Relaxed structures: HfPtS4

In a sheet of HfPtS4, a fraction x of the Hf atoms was replaced by Sn. Every composition used one cell of 12 atoms with 2 of these sites, and the atoms and the in-plane lattice relaxed.

A sheet of HfPtS4, relaxed in r2SCAN (VASP):
12
Lattice="5.9756 3.5934 0 -5.9756 3.5934 0 0 0 15.9748" pbc="T T F"
S 1.04 1.797 6.533
S 1.04 5.39 6.533
S -2.14 3.593 6.613
S 3.835 3.593 6.613
Hf 0 0 7.987
Pt -2.988 1.797 7.987
Pt 2.988 1.797 7.987
Hf 0 3.593 7.987
S -1.04 1.797 9.442
S -3.835 3.593 9.361
S 2.14 3.593 9.361
S -1.04 5.39 9.442

A sheet of HfSnPt2S8, relaxed in r2SCAN (VASP):
12
Lattice="6.1259 3.6049 0 -6.1259 3.6049 0 0 0 15.9678" pbc="T T F"
S 1.117 1.817 6.552
S -2.175 3.605 6.628
S 1.117 5.393 6.552
S 3.96 3.605 6.695
Sn 0 0 7.984
Pt -3.063 1.802 7.984
Pt 3.063 1.802 7.984
Hf 0 3.605 7.984
S -3.96 3.605 9.273
S 2.175 3.605 9.34
S -1.117 1.817 9.416
S -1.117 5.393 9.416

A sheet of HfSnPt2S8, relaxed in PBEsol (Quantum ESPRESSO):
12
Lattice="6.0726 3.59 0 -6.0726 3.59 0 0 0 15.9678" pbc="T T F"
S 1.116 1.81 6.543
S 1.116 5.37 6.543
S -2.176 3.59 6.627
S 3.91 3.59 6.703
Sn 0 0 7.984
Pt -3.036 1.795 7.984
Pt 3.036 1.795 7.984
Hf 0 3.59 7.984
S -3.91 3.59 9.265
S 2.176 3.59 9.341
S -1.116 1.81 9.425
S -1.116 5.37 9.425

A sheet of SnPtS4, relaxed in r2SCAN (VASP):
12
Lattice="6.2291 3.6071 0 -6.2291 3.6071 0 0 0 15.9618" pbc="T T F"
S 1.167 1.804 6.582
S 1.167 5.411 6.582
S -2.202 3.607 6.682
S 4.028 3.607 6.682
Sn 0 0 7.981
Pt -3.115 1.804 7.981
Pt 3.115 1.804 7.981
Sn 0 3.607 7.981
S -4.028 3.607 9.28
S 2.202 3.607 9.28
S -1.167 1.804 9.38
S -1.167 5.411 9.38
